Crystal record: HfTiSnSe6 (Cm)

HfTiSnSe6 was built from HfVSnS6 (Cm; itself made from SnS2 by substitution) by replacing V by Nb, then replacing Nb by Ti, then replacing S by Se.

How was it computed?
The geometry is from HSE06+D3 (VASP, 450 eV cutoff) under symmetry constraints. Single-point runs followed with GAM (VASP). Values from r2SCAN+D3(BJ) (VASP) and rev-vdW-DF2 (VASP) follow a separate relaxation.

Computing times, on virtual CPUs of a shared Intel Xeon server
Method | k-points | One run
HSE06+D3 (VASP) | 4×4×2 | 7.7 min on 16 CPUs
rev-vdW-DF2 (VASP) | 8×8×4 | 2.7 min on 6 CPUs
r2SCAN+D3(BJ) (VASP) | 8×8×4 | 4 min on 4 CPUs
GAM (VASP) | 8×8×4 | 10 min on 1 CPU
One run is the wall time to compute the 9-atom cell from scratch, at fixed geometry with those k-points, plus any analysis of its bands, orbitals and charges, which differs between methods. Semilocal runs correct the energies, forces and stresses of HSE06+D3 (VASP) for a coarse k-mesh, and a single run's time leaves them out.

HSE06+D3 (VASP): In tests on layered crystals, this functional mostly had a layer's own lattice within 1%, but put the layers 2 to 3% too far apart. GAM is a nonseparable gradient functional of the Minnesota family, made for molecules, including those with transition metals. GAM typically makes a semiconductor's gap 0.7 eV too narrow. The HSE06+D3 k-mesh is coarse, which can put its gap about 0.05 eV off. The density of states is a broadened average over interpolated bands, and can be 20% or more from the value at the Fermi level itself.

What does the calculation predict?
Method | Band gap (eV) | Formation energy (eV/atom) | Volume per atom (Å³) | Density of states within 0.4 eV of E_F (states/eV per atom)
HSE06+D3 | 0.81 | n/a | 25.11 | n/a
r2SCAN+D3(BJ) | 0.34 | −1.062 | 24.73 | n/a
rev-vdW-DF2 | 0.00 | −0.903 | 24.60 | 0.26
GAM | 0.24 | n/a | n/a | n/a

Where are the atoms?
The crystal is monoclinic (Cm). Its primitive cell in POSCAR format:
HfTiSnSe6
1.0
0 -3.6982 0
-7.1235 1.8491 -0.035
2.6526 0 -8.564
Se Ti Sn Hf
6 1 1 1
Direct
0.1874 0.3749 0.1313
0.8031 0.6063 0.8413
0.8655 0.731 0.4838
0.4672 0.9345 0.1967
0.5234 0.0468 0.8081
0.1518 0.3035 0.5364
0.3444 0.6887 0.6677
0.6689 0.3378 0.3344
0.9883 0.9765 0.0005